YHgV3O8 (Cmc21)

The starting structure is that of ScMo3ZnO8 (P63mc), with Mo replaced by V, Sc replaced by Y, and Zn replaced by Hg.

Method
VASP relaxed the atoms and the lattice in PBE+U, with PBE PAW potentials (O, V_pv, Y_sv, Hg), a 520 eV cutoff, Gaussian smearing of 0.05 eV, U = 3.25 eV on V d and 4×4×2 k-points along the computed cell's own vectors. r2SCAN was run once at that geometry, with no U, from the same starting spins. The spins are collinear and spin–orbit coupling is left out, so no moment has an orbital part. An atom's moment is the part within a sphere round it, so the atoms' moments needn't add up to the cell's. In a test, such moments on V to Ni lay typically 0.2 to 0.4 μB from measured ordered moments. In a test, a search of spin orders like the one below ended with antiparallel spins for three in four known antiferromagnets, and with parallel ones for seven in eight ferromagnets.

Computing times, on virtual CPUs of a shared server
Method | k-points | Work | Runs | Total CPU time
PBE+U (VASP) | 4×4×2 | 1 cell of 26 atoms, relaxed | 16 | 25 h
r2SCAN (VASP) | 4×4×2 | 1 cell of 26 atoms, fixed geometry | 1 | 2.5 h
A total includes any relaxation, mostly from another method's geometry, and further runs for band edges, spin states, other properties or references, whose cells and meshes can differ.

A machine-learned potential finds that the relaxed structure, once disturbed, distorts and gains about 13 meV per atom or more. The PBE+U formation energy is against the pure elements, each relaxed by the same method but with no U on V. It includes the fitted corrections of Wang et al. (2021) that the Materials Project uses: −0.687 eV for each O and −1.700 eV for each V. In a test on known compounds, such values lay typically 0.05 eV per atom from measured enthalpies, and over 0.18 in one case of ten. It doesn't show whether the crystal is stable against other compounds.

Results
Property | Method and value
Net spin moment of the 26-atom cell | PBE+U gives 0.00 μB, r2SCAN gives 0.00 μB
Formation energy | PBE+U gives −2.480 eV/atom
Volume | PBE+U gives 13.00 Å³ per atom

In PBE+U the state given has antiparallel spins that cancel, and a gap at the computed k-points. Its spins started with sizes of 3 μB on V. The crystal was first relaxed from a start with parallel spins, and two other patterns of signs were then tried at that geometry. The lower lay 6 meV per atom of V below the first state, so it was relaxed in its turn and is the one given. The first had parallel spins, with a net moment of 8.00 μB for this cell. So small a difference leaves the true order open. The relaxation kept the symmetry of the atoms and their starting spins. Any distortions of under 0.02 Å were then averaged out. The crystal started in the space group P63mc and ended in Cmc21. That change may belong to this one state at 0 K, and need not be seen in a sample.

Structure
The crystal is orthorhombic (Cmc21). Its 26-atom cell in fractional coordinates:
a, b, c = 6.138, 6.128, 10.383 Å; α, β, γ = 90°, 90°, 120.05°
O 0.1639 0.3278 0.6538
O 0.8242 0.1389 0.1542
O 0.3147 0.1389 0.1542
O 0.6853 0.8611 0.6542
O 0.1758 0.8611 0.6542
O 0.8361 0.6722 0.1538
O 0.4748 0.9496 0.3587
O 0.5191 0.4666 0.8574
O 0.9475 0.4666 0.8574
O 0.0525 0.5334 0.3574
O 0.0098 0.0195 0.8467
O 0.9902 0.9805 0.3467
O 0.6644 0.3287 0.6521
O 0.3356 0.6713 0.1521
O 0.5252 0.0504 0.8587
O 0.4809 0.5334 0.3574
V 0.1596 0.8384 0.2465
V 0.8375 0.675 0.7493
V 0.6789 0.8384 0.2465
V 0.3211 0.1616 0.7465
V 0.8404 0.1616 0.7465
V 0.1625 0.325 0.2493
Y 0.3368 0.6737 0.5283
Y 0.6632 0.3263 0.0283
Hg 0.3339 0.6678 0.9383
Hg 0.6661 0.3322 0.4383

Spin moments in μB, in the same order of atoms:
PBE+U: 0.00 0.05 −0.03 −0.05 0.03 0.00 0.00 0.00 −0.03 0.00 0.01 −0.01 0.00 0.00 0.00 0.03 0.97 1.87 −1.01 −0.97 1.01 −1.87 0.00 0.00 0.00 0.00
r2SCAN: 0.00 0.06 −0.03 −0.06 0.03 0.00 0.00 0.00 −0.03 0.00 0.02 −0.02 0.01 −0.01 0.00 0.03 0.91 1.74 −1.03 −0.91 1.03 −1.74 0.01 −0.01 0.01 −0.01